Relaxed structures: Mn2CoSi

One point defect at a time was put into Mn2CoSi: Co-on-Si antisite; Co vacancy. The perfect cell has 32 atoms. Its lattice was held, and the atoms relaxed.

Mn2CoSi (I4/mmm), spin-polarized, relaxed in r2SCAN (second run):
{"group": "I4/mmm", "cell": {"a": 3.85, "c": 12.322}, "sites": [["Co", "4d", 0, 0.5, 0.25], ["Mn", "4c", 0, 0.5, 0], ["Mn", "4e", 0, 0, 0.1319], ["Si", "4e", 0, 0, 0.3639]]}

A neutral Co-on-Si antisite in Mn2CoSi (I4/mmm), 32-atom cell, spin-polarized, relaxed in PBEsol (doubtful):
{"group": "I4mm", "cell": {"a": 5.547, "c": 22.394}, "sites": [["Co", "2a", 0, 0, 0.939], ["Co", "8c", 0.2454, 0.2454, 0.3733], ["Co", "8c", 0.2484, 0.2484, 0.1251], ["Mn", "2a", 0, 0, 0.1894], ["Mn", "2a", 0, 0, 0.3106], ["Mn", "2a", 0, 0, 0.6883], ["Mn", "2a", 0, 0, 0.8153], ["Mn", "4b", 0, 0.5, 0.0612], ["Mn", "4b", 0, 0.5, 0.4378], ["Mn", "8c", 0.244, 0.244, 0.5004], ["Mn", "8c", 0.2474, 0.2474, 0.75], ["Si", "2a", 0, 0, 0.0623], ["Si", "2a", 0, 0, 0.4339], ["Si", "2a", 0, 0, 0.5669], ["Si", "4b", 0, 0.5, 0.1852], ["Si", "4b", 0, 0.5, 0.3153]]}

A neutral Co-on-Si antisite in Mn2CoSi (I4/mmm), 32-atom cell, spin-polarized, relaxed in r2SCAN (second run):
{"group": "I4mm", "cell": {"a": 5.445, "c": 24.645}, "sites": [["Co", "2a", 0, 0, 0.9356], ["Co", "8c", 0.2491, 0.2491, 0.1255], ["Co", "8c", 0.2495, 0.2495, 0.8741], ["Mn", "2a", 0, 0, 0.184], ["Mn", "2a", 0, 0, 0.3152], ["Mn", "2a", 0, 0, 0.6839], ["Mn", "2a", 0, 0, 0.8158], ["Mn", "4b", 0, 0.5, 0.0672], ["Mn", "4b", 0, 0.5, 0.4323], ["Mn", "8c", 0.2458, 0.2458, 0.5008], ["Mn", "8c", 0.2496, 0.2496, 0.2497], ["Si", "2a", 0, 0, 0.0673], ["Si", "2a", 0, 0, 0.4306], ["Si", "2a", 0, 0, 0.569], ["Si", "4b", 0, 0.5, 0.1822], ["Si", "4b", 0, 0.5, 0.3173]]}

A neutral Co vacancy in Mn2CoSi (I4/mmm), 32-atom cell, spin-polarized, relaxed in PBEsol (doubtful):
{"group": "I-42m", "cell": {"a": 5.547, "c": 22.394}, "sites": [["Co", "2a", 0, 0, 0], ["Co", "4c", 0, 0.5, 0], ["Co", "4d", 0, 0.5, 0.25], ["Co", "4e", 0, 0, 0.2509], ["Mn", "4e", 0, 0, 0.1203], ["Mn", "4e", 0, 0, 0.3727], ["Mn", "8h", 0, 0.5, 0.124], ["Mn", "8i", 0.2302, 0.2302, 0.4409], ["Mn", "8i", 0.2455, 0.2455, 0.8146], ["Si", "8i", 0.2443, 0.2443, 0.5582], ["Si", "8i", 0.2473, 0.2473, 0.1896]]}

A neutral Co vacancy in Mn2CoSi (I4/mmm), 32-atom cell, spin-polarized, relaxed in r2SCAN (second run):
{"group": "I-42m", "cell": {"a": 5.445, "c": 24.645}, "sites": [["Co", "2a", 0, 0, 0], ["Co", "4c", 0, 0.5, 0], ["Co", "4d", 0, 0.5, 0.25], ["Co", "4e", 0, 0, 0.2502], ["Mn", "4e", 0, 0, 0.1224], ["Mn", "4e", 0, 0, 0.3736], ["Mn", "8h", 0, 0.5, 0.1235], ["Mn", "8i", 0.2294, 0.2294, 0.4457], ["Mn", "8i", 0.2499, 0.2499, 0.8087], ["Si", "8i", 0.2468, 0.2468, 0.5554], ["Si", "8i", 0.2492, 0.2492, 0.1926]]}
